Crystal record: CdGa2S4 (P-42m)

CdGa2S4 was modelled from CdAl2S4 (P-42m) by replacing Al by Ga.

The geometry is from r2SCAN (our DFT code, 500 eV cutoff) under symmetry constraints. Values from the hybrid HSE06 (VASP), PBEsol (our DFT code) and the machine-learned potential PET-OMat-S follow a separate relaxation.

Computing times, on virtual CPUs of a shared AMD EPYC server
Method | k-points | One run
r2SCAN (our DFT code) | 5×5×4 | 32 s on 1 CPU
PBEsol (our DFT code) | 5×5×4 | 19 s on 1 CPU
r2SCAN (our DFT code, second run) | 5×5×4 | 15 s on 1 CPU
HSE03 (VASP) | 3×3×3 | not given
HSE06 (VASP) | 3×3×3 | not given
PET-OMat-S | n/a | under 1 s on 1 CPU
One run is the wall time to compute the 7-atom cell from scratch, at fixed geometry with those k-points, plus any analysis of its bands, orbitals and charges, which differs between methods. Semilocal runs correct the energies, forces and stresses of HSE03 (VASP) and HSE06 (VASP) for a coarse k-mesh, and a single run's time leaves them out.

The formation energy's elemental references include the S8 molecule. The HSE06 k-mesh is coarse, which can put its gap about 0.05 eV off.

The crystal is tetragonal (P-42m). Its primitive cell in extended XYZ format, in Å:
7
Lattice="5.2229 0 0 0 5.2229 0 0 0 5.8374" pbc="T T T"
Ga 2.611 0 2.919
Ga 0 2.611 2.919
S 1.404 1.404 1.559
S 1.404 3.819 4.278
S 3.819 3.819 1.559
S 3.819 1.404 4.278
Cd 0 0 0

Cd has 4 S at 2.52 Å; Ga has 4 S at 2.30 Å.

Band gap (eV): r2SCAN gives 2.21, HSE06 gives 2.85, PBEsol gives 1.72
Formation energy (eV/atom): r2SCAN gives −0.846, HSE06 gives −0.776, PBEsol gives −0.696, PET-OMat-S gives −0.674
Volume per atom (Å³): r2SCAN gives 22.75, HSE06 gives 22.92, PBEsol gives 22.15, PET-OMat-S gives 23.41
Mean static permittivity: r2SCAN gives 8.8, PBEsol gives 9.5
Bulk modulus (GPa): HSE06 gives 54, PBEsol gives 48, PET-OMat-S gives 43
Harmonic-mean electron mass (m_e): r2SCAN gives 0.225, HSE06 gives 0.223, PBEsol gives 0.207

In r2SCAN the valence edge is mainly S p.

A sample of this composition has been made, with a cell that fits I-4 (Errandonea et al., 2008).

At 0 K, r2SCAN finds no imaginary vibration at the zone centre.